Relaxed structures: NbPd3

In NbPd3, every Nb atom was replaced by Mg, Mo or In. Each began in the structure of NbPd3, and the atoms and the lattice relaxed within its symmetry.

MgPd3 (I4/mmm), relaxed in PBEsol (our DFT code):
{"group": "I4/mmm", "cell": {"a": 3.937, "c": 7.717}, "sites": [["Mg", "2a", 0, 0, 0], ["Pd", "2b", 0, 0, 0.5], ["Pd", "4d", 0, 0.5, 0.25]]}

MgPd3 (I4/mmm), relaxed in PBE (VASP):
{"group": "I4/mmm", "cell": {"a": 4.001, "c": 7.832}, "sites": [["Mg", "2a", 0, 0, 0], ["Pd", "2b", 0, 0, 0.5], ["Pd", "4d", 0, 0.5, 0.25]]}

MoPd3 (I4/mmm), relaxed in PBE (VASP):
{"group": "I4/mmm", "cell": {"a": 3.878, "c": 8.04}, "sites": [["Mo", "2a", 0, 0, 0], ["Pd", "2b", 0, 0, 0.5], ["Pd", "4d", 0, 0.5, 0.25]]}

MoPd3 (I4/mmm), held on the lattice of NbPd3, relaxed in PBEsol (our DFT code):
{"group": "I4/mmm", "cell": {"a": 3.878, "c": 7.963}, "sites": [["Mo", "2a", 0, 0, 0], ["Pd", "2b", 0, 0, 0.5], ["Pd", "4d", 0, 0.5, 0.25]]}

MoPd3 (I4/mmm), held on the lattice of NbPd3, relaxed in PBE (VASP):
{"group": "I4/mmm", "cell": {"a": 3.93, "c": 8.071}, "sites": [["Mo", "2a", 0, 0, 0], ["Pd", "2b", 0, 0, 0.5], ["Pd", "4d", 0, 0.5, 0.25]]}

MoPd3 (I4/mmm), held on the lattice of NbPd3, relaxed in r2SCAN (our DFT code):
{"group": "I4/mmm", "cell": {"a": 3.901, "c": 8.025}, "sites": [["Mo", "2a", 0, 0, 0], ["Pd", "2b", 0, 0, 0.5], ["Pd", "4d", 0, 0.5, 0.25]]}
